Orthorhombic Zn5Ir6Al from first principles

Zn5Ir6Al was built from Mg5Pt6Al (Immm) by replacing Pt by Ir, then replacing Mg by Zn.

Method
The DFT code relaxed the cell in r2SCAN, with the DFT code's soft PAW datasets, plane waves to 500 eV, Gaussian smearing of 0.1 eV. A copy was also relaxed with the hybrid HSE06 and PBEsol.

Computing times, on virtual CPUs of a shared AMD EPYC server
Method | k-points | One run
r2SCAN | 7×7×7 | 1.7 min on 1 CPU
PBEsol | 7×7×7 | 69 s on 1 CPU
r2SCAN+SOC | 7×7×7 | 1.8 min on 4 CPUs
HSE06 | 7×7×7 | 2.2 min on 12 CPUs
One run is the wall time to compute the 12-atom cell from scratch, at fixed geometry with those k-points, plus any analysis of its bands, orbitals and charges, which differs between methods.

HSE06 tends to make a metal's bands too wide and its moments too large, so a GGA is often nearer to measurement. The density of states is a broadened average over interpolated bands, and can be 20% or more from the value at the Fermi level itself.

Structure
The crystal is orthorhombic (Immm). Its primitive cell in POSCAR format:
Zn5Ir6Al
1.0
-4.2398 0 0
0 6.0077 0
2.1199 -3.0039 -6.3616
Zn Al Ir
5 1 6
Direct
0 0 0
0.6682 0.6682 0.3365
0.3318 0.3318 0.6635
0.3331 0.8331 0.6662
0.6669 0.1669 0.3338
0 0.5 0
0.5 0.747 0
0.5 0.253 0
0.835 0.0865 0.6701
0.165 0.9135 0.3299
0.835 0.5836 0.6701
0.165 0.4164 0.3299

Properties
Formation energy (eV/atom): r2SCAN gives −0.336, HSE06 gives −0.397, PBEsol gives −0.258
Volume per atom (Å³): r2SCAN gives 13.50, HSE06 gives 13.54, PBEsol gives 13.37
Bulk modulus (GPa): r2SCAN gives 234, PBEsol gives 239
Density of states within 0.4 eV of E_F (states/eV per atom): r2SCAN gives 0.66, HSE06 gives 0.37, PBEsol gives 0.73
Shear modulus (GPa): r2SCAN gives 104, PBEsol gives 99
Debye temperature from elasticity (K): r2SCAN gives 362, PBEsol gives 353

It has no band gap in r2SCAN, and the states at the Fermi level are mainly Ir d. It has none in HSE06 either.

Stability
At 0 K, PBEsol finds no imaginary vibration at the zone centre.